Relaxed structures: ZnSe

Biaxial strain was applied to ZnSe in the (111) plane. Positive strain is tensile. The atoms and the rest of the lattice relaxed, so that the only stress is the imposed one.

ZnSe (F-43m), -1% biaxial strain in the (111) plane, relaxed in PBE (VASP):
{"group": "R3m", "cell": {"a": 4.016, "c": 9.998}, "sites": [["Se", "3a", 0, 0, 0.7491], ["Zn", "3a", 0, 0, 0.5009]]}

ZnSe (F-43m), +1% biaxial strain in the (111) plane, relaxed in PBE (VASP):
{"group": "R3m", "cell": {"a": 4.097, "c": 9.876}, "sites": [["Se", "3a", 0, 0, 0.7508], ["Zn", "3a", 0, 0, 0.4992]]}

ZnSe (F-43m), +2% biaxial strain in the (111) plane, relaxed in PBE (VASP):
{"group": "R3m", "cell": {"a": 4.138, "c": 9.819}, "sites": [["Se", "3a", 0, 0, 0.2484], ["Zn", "3a", 0, 0, 0.5016]]}

ZnSe (F-43m), +2% biaxial strain in the (111) plane, other dimensions held, relaxed in PBE (VASP):
{"group": "R3m", "cell": {"a": 4.138, "c": 9.936}, "sites": [["Se", "3a", 0, 0, 0.2491], ["Zn", "3a", 0, 0, 0.5009]]}
